Relaxed structures: PtBi2

Films of PtBi2 were cut with (001), (010), (100) or (110) faces. Each has the bulk's composition, and bare surfaces. The in-plane lattice was held at the bulk's, and all atoms relaxed.

PtBi2 (Pnnm), relaxed in PBEsol:
{"group": "Pnnm", "cell": {"a": 5.578, "b": 6.775, "c": 4.186}, "sites": [["Bi", "4g", 0.2188, 0.3633, 0], ["Pt", "2a", 0, 0, 0]]}

The (001) surface of PtBi2 (Pnnm), 10.4 Å film, relaxed in r2SCAN:
15
Lattice="5.6353 0 0 0 6.8031 0 0 0 21.3201" pbc="T T F"
Bi 3.99 0.966 6.456
Bi 1.646 5.837 6.456
Pt 2.818 3.402 6.762
Pt 0 0 8.542
Bi 1.21 2.433 8.623
Bi 4.425 4.37 8.623
Bi 4.046 0.896 10.66
Pt 2.818 3.402 10.66
Bi 1.589 5.907 10.66
Bi 1.21 2.433 12.697
Bi 4.425 4.37 12.697
Pt 0 0 12.778
Pt 2.818 3.402 14.558
Bi 3.99 0.966 14.864
Bi 1.646 5.837 14.864

The (001) surface of PtBi2 (Pnnm), 10.4 Å film, relaxed in PBEsol:
15
Lattice="5.578 0 0 0 6.7753 0 0 0 21.3201" pbc="T T F"
Bi 3.957 0.967 6.489
Bi 1.621 5.809 6.489
Pt 2.789 3.388 6.757
Pt 0 0 8.556
Bi 1.201 2.419 8.63
Bi 4.377 4.356 8.63
Bi 4.009 0.899 10.66
Pt 2.789 3.388 10.66
Bi 1.569 5.876 10.66
Bi 1.201 2.419 12.691
Bi 4.377 4.356 12.691
Pt 0 0 12.765
Pt 2.789 3.388 14.563
Bi 3.957 0.967 14.832
Bi 1.621 5.809 14.832

The (010) surface of PtBi2 (Pnnm), 10.2 Å film, relaxed in r2SCAN:
9
Lattice="4.204 0 0 0 5.6353 0 0 0 21.6465" pbc="T T F"
Bi 2.102 4.453 6.508
Pt 0 0.135 7.633
Bi 2.102 1.856 8.198
Bi 0 4.387 9.943
Pt 2.102 2.818 10.823
Bi 0 1.248 11.703
Bi 2.102 3.779 13.448
Pt 0 5.5 14.014
Bi 2.102 1.182 15.138

The (010) surface of PtBi2 (Pnnm), 10.2 Å film, relaxed in PBEsol:
9
Lattice="4.1853 0 0 0 5.578 0 0 0 21.6465" pbc="T T F"
Bi 2.093 4.429 6.521
Pt 0 0.152 7.641
Bi 2.093 1.855 8.214
Bi 0 4.339 9.933
Pt 2.093 2.789 10.823
Bi 0 1.239 11.713
Bi 2.093 3.723 13.433
Pt 0 5.427 14.005
Bi 2.093 1.149 15.125

The (100) surface of PtBi2 (Pnnm), 11.2 Å film, relaxed in r2SCAN:
12
Lattice="6.8031 0 0 0 4.204 0 0 0 23.8489" pbc="T T F"
Bi 2.337 0 6.553
Pt 0.046 0 7.94
Bi 4.287 0 8.891
Bi 0.989 2.102 9.257
Pt 3.425 2.102 10.569
Bi 5.923 2.102 11.724
Bi 2.522 0 12.125
Pt 0.024 0 13.28
Bi 4.39 0 14.592
Bi 0.886 2.102 14.958
Pt 3.448 2.102 15.909
Bi 5.739 2.102 17.296

The (100) surface of PtBi2 (Pnnm), 11.2 Å film, relaxed in PBEsol:
12
Lattice="6.7753 0 0 0 4.1853 0 0 0 23.8489" pbc="T T F"
Bi 2.308 0 6.608
Pt 0.019 0 7.972
Bi 4.264 0 8.932
Bi 1.015 2.093 9.256
Pt 3.42 2.093 10.595
Bi 5.913 2.093 11.708
Bi 2.525 0 12.141
Pt 0.032 0 13.254
Bi 4.402 0 14.593
Bi 0.877 2.093 14.917
Pt 3.407 2.093 15.877
Bi 5.695 2.093 17.241

The (110) surface of PtBi2 (Pnnm), 8.6 Å film, relaxed in r2SCAN:
12
Lattice="4.204 0 0 0 8.834 0 0 0 20.9455" pbc="T T F"
Bi 0 0.492 6.547
Bi 2.102 6.872 7.363
Pt 2.102 0.767 8.324
Pt 0 5.235 8.469
Bi 2.102 3.517 8.909
Bi 0 0.511 10.045
Bi 0 6.41 10.901
Bi 2.102 3.405 12.037
Pt 0 1.686 12.476
Pt 2.102 6.154 12.621
Bi 2.102 0.05 13.582
Bi 0 6.43 14.399

The (110) surface of PtBi2 (Pnnm), 8.6 Å film, relaxed in PBEsol:
12
Lattice="4.1853 0 0 0 8.776 0 0 0 20.9455" pbc="T T F"
Bi 0 0.458 6.577
Bi 2.093 6.796 7.411
Pt 2.093 0.76 8.329
Pt 0 5.186 8.468
Bi 2.093 3.48 8.913
Bi 0 0.516 10.056
Bi 0 6.36 10.89
Bi 2.093 3.396 12.032
Pt 0 1.69 12.477
Pt 2.093 6.115 12.616
Bi 2.093 0.08 13.535
Bi 0 6.417 14.369
